Relaxed structures: LiLa2TaO6

Shear strain was applied to LiLa2TaO6 between [100] and [010]. The strain is the decrease of the right angle between them, in hundredths of a radian. Only the atoms relaxed in the strained cells.

LiLa2TaO6 (P21/c), relaxed in r2SCAN+SOC (our DFT code):
{"group": "P2_1/c", "cell": {"a": 5.624, "b": 5.773, "c": 9.722, "beta": 125.03}, "sites": [["La", "4e", 0.2379, 0.5497, 0.2481], ["Li", "2a", 0, 0, 0], ["O", "4e", 0.1685, 0.6905, 0.954], ["O", "4e", 0.2601, 0.2163, 0.9479], ["O", "4e", 0.354, 0.5312, 0.7602], ["Ta", "2d", 0.5, 0, 0.5]]}

LiLa2TaO6 (P21/c), relaxed in TM (VASP):
{"group": "P2_1/c", "cell": {"a": 5.612, "b": 5.702, "c": 9.711, "beta": 125.11}, "sites": [["La", "4e", 0.2393, 0.5441, 0.2483], ["Li", "2a", 0, 0, 0], ["O", "4e", 0.1694, 0.6974, 0.955], ["O", "4e", 0.2562, 0.2144, 0.9513], ["O", "4e", 0.3466, 0.5254, 0.7575], ["Ta", "2d", 0.5, 0, 0.5]]}

LiLa2TaO6 (P21/c), +1.2% shear strain between [100] and [010], relaxed in HSE06 (our DFT code):
{"group": "P-1", "cell": {"a": 5.612, "b": 5.803, "c": 7.957, "alpha": 90.0, "beta": 89.58, "gamma": 89.31}, "sites": [["La", "2i", 0.013, 0.4468, 0.752], ["La", "2i", 0.4893, 0.9459, 0.7477], ["Li", "1a", 0, 0, 0], ["Li", "1h", 0.5, 0.5, 0.5], ["O", "2i", 0.0977, 0.9646, 0.2614], ["O", "2i", 0.186, 0.7161, 0.555], ["O", "2i", 0.2127, 0.6882, 0.9523], ["O", "2i", 0.2851, 0.1865, 0.5469], ["O", "2i", 0.317, 0.2181, 0.9448], ["O", "2i", 0.4016, 0.465, 0.2384], ["Ta", "1b", 0, 0, 0.5], ["Ta", "1e", 0.5, 0.5, 0]]}

LiLa2TaO6 (P21/c), +1.2% shear strain between [100] and [010], relaxed in PBEsol (our DFT code):
{"group": "P-1", "cell": {"a": 5.585, "b": 5.758, "c": 7.903, "alpha": 90.0, "beta": 89.61, "gamma": 89.31}, "sites": [["La", "2i", 0.0125, 0.4477, 0.752], ["La", "2i", 0.4897, 0.9466, 0.7477], ["Li", "1a", 0, 0, 0], ["Li", "1h", 0.5, 0.5, 0.5], ["O", "2i", 0.0963, 0.9665, 0.2591], ["O", "2i", 0.1889, 0.714, 0.554], ["O", "2i", 0.211, 0.6908, 0.9525], ["O", "2i", 0.2867, 0.1892, 0.5465], ["O", "2i", 0.3139, 0.2159, 0.9462], ["O", "2i", 0.4032, 0.4674, 0.2409], ["Ta", "1b", 0, 0, 0.5], ["Ta", "1e", 0.5, 0.5, 0]]}

LiLa2TaO6 (P21/c), +1.2% shear strain between [100] and [010], relaxed in r2SCAN (our DFT code):
{"group": "P-1", "cell": {"a": 5.625, "b": 5.774, "c": 7.961, "alpha": 90.0, "beta": 89.68, "gamma": 89.31}, "sites": [["La", "2i", 0.0113, 0.4508, 0.7518], ["La", "2i", 0.4907, 0.9497, 0.7479], ["Li", "1a", 0, 0, 0], ["Li", "1h", 0.5, 0.5, 0.5], ["O", "2i", 0.0936, 0.9684, 0.2602], ["O", "2i", 0.1892, 0.7153, 0.5522], ["O", "2i", 0.2132, 0.6913, 0.9536], ["O", "2i", 0.2845, 0.1896, 0.5456], ["O", "2i", 0.3136, 0.2172, 0.9478], ["O", "2i", 0.4059, 0.4691, 0.2398], ["Ta", "1b", 0, 0, 0.5], ["Ta", "1e", 0.5, 0.5, 0]]}

LiLa2TaO6 (P21/c), +1.2% shear strain between [100] and [010], relaxed in r2SCAN+SOC (our DFT code):
{"group": "P-1", "cell": {"a": 5.625, "b": 5.773, "c": 7.96, "alpha": 90.0, "beta": 89.69, "gamma": 89.31}, "sites": [["La", "2i", 0.0112, 0.4508, 0.7518], ["La", "2i", 0.4908, 0.9497, 0.748], ["Li", "1a", 0, 0, 0], ["Li", "1h", 0.5, 0.5, 0.5], ["O", "2i", 0.0935, 0.9685, 0.2602], ["O", "2i", 0.1892, 0.7153, 0.5521], ["O", "2i", 0.2133, 0.6913, 0.9536], ["O", "2i", 0.2845, 0.1896, 0.5456], ["O", "2i", 0.3135, 0.2173, 0.9479], ["O", "2i", 0.406, 0.4691, 0.2397], ["Ta", "1b", 0, 0, 0.5], ["Ta", "1e", 0.5, 0.5, 0]]}

LiLa2TaO6 (P21/c), +1.2% shear strain between [100] and [010], relaxed in TM (VASP):
{"group": "P-1", "cell": {"a": 5.612, "b": 5.702, "c": 7.944, "alpha": 90.0, "beta": 89.81, "gamma": 89.31}, "sites": [["La", "2i", 0.0099, 0.4569, 0.7517], ["La", "2i", 0.4916, 0.9555, 0.7481], ["Li", "1a", 0, 0, 0], ["Li", "1h", 0.5, 0.5, 0.5], ["O", "2i", 0.0894, 0.9738, 0.2575], ["O", "2i", 0.1968, 0.7139, 0.5493], ["O", "2i", 0.2138, 0.6987, 0.9542], ["O", "2i", 0.2841, 0.1971, 0.5446], ["O", "2i", 0.3056, 0.2157, 0.9513], ["O", "2i", 0.4104, 0.4751, 0.2425], ["Ta", "1b", 0, 0, 0.5], ["Ta", "1e", 0.5, 0.5, 0]]}

LiLa2TaO6 (P21/c), +2.4% shear strain between [100] and [010], relaxed in HSE06 (our DFT code):
{"group": "P-1", "cell": {"a": 5.613, "b": 5.803, "c": 7.957, "alpha": 89.99, "beta": 89.58, "gamma": 88.62}, "sites": [["La", "2i", 0.0141, 0.4473, 0.7518], ["La", "2i", 0.4905, 0.9455, 0.7475], ["Li", "1a", 0, 0, 0], ["Li", "1h", 0.5, 0.5, 0.5], ["O", "2i", 0.0973, 0.9643, 0.2614], ["O", "2i", 0.1874, 0.715, 0.5549], ["O", "2i", 0.2116, 0.6891, 0.9519], ["O", "2i", 0.284, 0.1856, 0.5465], ["O", "2i", 0.3184, 0.2191, 0.9446], ["O", "2i", 0.4012, 0.4652, 0.2383], ["Ta", "1b", 0, 0, 0.5], ["Ta", "1e", 0.5, 0.5, 0]]}

LiLa2TaO6 (P21/c), +2.4% shear strain between [100] and [010], relaxed in PBEsol (our DFT code):
{"group": "P-1", "cell": {"a": 5.585, "b": 5.758, "c": 7.903, "alpha": 89.99, "beta": 89.61, "gamma": 88.62}, "sites": [["La", "2i", 0.0135, 0.4482, 0.7519], ["La", "2i", 0.4908, 0.9462, 0.7476], ["Li", "1a", 0, 0, 0], ["Li", "1h", 0.5, 0.5, 0.5], ["O", "2i", 0.0962, 0.966, 0.2591], ["O", "2i", 0.1903, 0.7131, 0.5541], ["O", "2i", 0.2099, 0.6916, 0.9521], ["O", "2i", 0.2856, 0.1883, 0.546], ["O", "2i", 0.3153, 0.2168, 0.9463], ["O", "2i", 0.4029, 0.4679, 0.2408], ["Ta", "1b", 0, 0, 0.5], ["Ta", "1e", 0.5, 0.5, 0]]}

LiLa2TaO6 (P21/c), +2.4% shear strain between [100] and [010], relaxed in r2SCAN (our DFT code):
{"group": "P-1", "cell": {"a": 5.626, "b": 5.775, "c": 7.961, "alpha": 89.99, "beta": 89.68, "gamma": 88.62}, "sites": [["La", "2i", 0.0123, 0.4513, 0.7516], ["La", "2i", 0.4918, 0.9492, 0.7478], ["Li", "1a", 0, 0, 0], ["Li", "1h", 0.5, 0.5, 0.5], ["O", "2i", 0.0934, 0.968, 0.2601], ["O", "2i", 0.1905, 0.7143, 0.5522], ["O", "2i", 0.2121, 0.6921, 0.9532], ["O", "2i", 0.2834, 0.1888, 0.5452], ["O", "2i", 0.315, 0.2182, 0.9478], ["O", "2i", 0.4055, 0.4694, 0.2397], ["Ta", "1b", 0, 0, 0.5], ["Ta", "1e", 0.5, 0.5, 0]]}

LiLa2TaO6 (P21/c), +2.4% shear strain between [100] and [010], relaxed in r2SCAN+SOC (our DFT code):
{"group": "P-1", "cell": {"a": 5.625, "b": 5.773, "c": 7.96, "alpha": 89.99, "beta": 89.69, "gamma": 88.62}, "sites": [["La", "2i", 0.0122, 0.4514, 0.7516], ["La", "2i", 0.4918, 0.9493, 0.7478], ["Li", "1a", 0, 0, 0], ["Li", "1h", 0.5, 0.5, 0.5], ["O", "2i", 0.0933, 0.9681, 0.2602], ["O", "2i", 0.1906, 0.7144, 0.5522], ["O", "2i", 0.2122, 0.6921, 0.9532], ["O", "2i", 0.2834, 0.1888, 0.5451], ["O", "2i", 0.3149, 0.2182, 0.9479], ["O", "2i", 0.4056, 0.4694, 0.2397], ["Ta", "1b", 0, 0, 0.5], ["Ta", "1e", 0.5, 0.5, 0]]}

LiLa2TaO6 (P21/c), +2.4% shear strain between [100] and [010], relaxed in TM (VASP):
{"group": "P-1", "cell": {"a": 5.613, "b": 5.703, "c": 7.944, "alpha": 89.99, "beta": 89.81, "gamma": 88.62}, "sites": [["La", "2i", 0.0112, 0.458, 0.7516], ["La", "2i", 0.4918, 0.9551, 0.748], ["Li", "1a", 0, 0, 0], ["Li", "1h", 0.5, 0.5, 0.5], ["O", "2i", 0.0906, 0.9726, 0.2579], ["O", "2i", 0.2, 0.7148, 0.5509], ["O", "2i", 0.2146, 0.7015, 0.9527], ["O", "2i", 0.2814, 0.1983, 0.5446], ["O", "2i", 0.3048, 0.2182, 0.9508], ["O", "2i", 0.409, 0.4758, 0.2422], ["Ta", "1b", 0, 0, 0.5], ["Ta", "1e", 0.5, 0.5, 0]]}

LiLa2TaO6 (P21/c), +3.6% shear strain between [100] and [010], relaxed in HSE06 (our DFT code):
{"group": "P-1", "cell": {"a": 5.613, "b": 5.804, "c": 7.957, "alpha": 89.99, "beta": 89.58, "gamma": 87.94}, "sites": [["La", "2i", 0.0152, 0.4478, 0.7517], ["La", "2i", 0.4918, 0.9451, 0.7473], ["Li", "1a", 0, 0, 0], ["Li", "1h", 0.5, 0.5, 0.5], ["O", "2i", 0.0971, 0.9641, 0.2614], ["O", "2i", 0.1888, 0.714, 0.5548], ["O", "2i", 0.2104, 0.6899, 0.9515], ["O", "2i", 0.2829, 0.1848, 0.5461], ["O", "2i", 0.3199, 0.22, 0.9445], ["O", "2i", 0.4007, 0.4654, 0.2382], ["Ta", "1b", 0, 0, 0.5], ["Ta", "1e", 0.5, 0.5, 0]]}

LiLa2TaO6 (P21/c), +3.6% shear strain between [100] and [010], relaxed in PBEsol (our DFT code):
{"group": "P-1", "cell": {"a": 5.586, "b": 5.759, "c": 7.903, "alpha": 89.99, "beta": 89.61, "gamma": 87.94}, "sites": [["La", "2i", 0.0145, 0.4488, 0.7517], ["La", "2i", 0.492, 0.9457, 0.7474], ["Li", "1a", 0, 0, 0], ["Li", "1h", 0.5, 0.5, 0.5], ["O", "2i", 0.096, 0.9655, 0.2591], ["O", "2i", 0.1916, 0.7121, 0.5542], ["O", "2i", 0.2087, 0.6923, 0.9516], ["O", "2i", 0.2846, 0.1875, 0.5455], ["O", "2i", 0.3167, 0.2177, 0.9464], ["O", "2i", 0.4026, 0.4683, 0.2407], ["Ta", "1b", 0, 0, 0.5], ["Ta", "1e", 0.5, 0.5, 0]]}

LiLa2TaO6 (P21/c), +3.6% shear strain between [100] and [010], relaxed in r2SCAN (our DFT code):
{"group": "P-1", "cell": {"a": 5.626, "b": 5.775, "c": 7.961, "alpha": 89.99, "beta": 89.68, "gamma": 87.94}, "sites": [["La", "2i", 0.0132, 0.452, 0.7515], ["La", "2i", 0.4928, 0.9487, 0.7477], ["Li", "1a", 0, 0, 0], ["Li", "1h", 0.5, 0.5, 0.5], ["O", "2i", 0.0933, 0.9677, 0.2601], ["O", "2i", 0.1919, 0.7133, 0.5523], ["O", "2i", 0.2109, 0.6929, 0.9527], ["O", "2i", 0.2823, 0.188, 0.5447], ["O", "2i", 0.3164, 0.2191, 0.9478], ["O", "2i", 0.4052, 0.4696, 0.2396], ["Ta", "1b", 0, 0, 0.5], ["Ta", "1e", 0.5, 0.5, 0]]}

LiLa2TaO6 (P21/c), +3.6% shear strain between [100] and [010], relaxed in r2SCAN+SOC (our DFT code):
{"group": "P-1", "cell": {"a": 5.625, "b": 5.774, "c": 7.96, "alpha": 89.99, "beta": 89.69, "gamma": 87.94}, "sites": [["La", "2i", 0.0132, 0.452, 0.7515], ["La", "2i", 0.4929, 0.9488, 0.7477], ["Li", "1a", 0, 0, 0], ["Li", "1h", 0.5, 0.5, 0.5], ["O", "2i", 0.0932, 0.9677, 0.2602], ["O", "2i", 0.1919, 0.7134, 0.5523], ["O", "2i", 0.211, 0.693, 0.9528], ["O", "2i", 0.2823, 0.188, 0.5447], ["O", "2i", 0.3163, 0.2192, 0.9479], ["O", "2i", 0.4053, 0.4697, 0.2396], ["Ta", "1b", 0, 0, 0.5], ["Ta", "1e", 0.5, 0.5, 0]]}

LiLa2TaO6 (P21/c), +3.6% shear strain between [100] and [010], relaxed in TM (VASP):
{"group": "P-1", "cell": {"a": 5.613, "b": 5.703, "c": 7.944, "alpha": 89.99, "beta": 89.81, "gamma": 87.94}, "sites": [["La", "2i", 0.0118, 0.4586, 0.7515], ["La", "2i", 0.4928, 0.9544, 0.7479], ["Li", "1a", 0, 0, 0], ["Li", "1h", 0.5, 0.5, 0.5], ["O", "2i", 0.0903, 0.9719, 0.2578], ["O", "2i", 0.2007, 0.7136, 0.5511], ["O", "2i", 0.2131, 0.7018, 0.9523], ["O", "2i", 0.2807, 0.1971, 0.5438], ["O", "2i", 0.3065, 0.2186, 0.9514], ["O", "2i", 0.409, 0.4764, 0.2422], ["Ta", "1b", 0, 0, 0.5], ["Ta", "1e", 0.5, 0.5, 0]]}
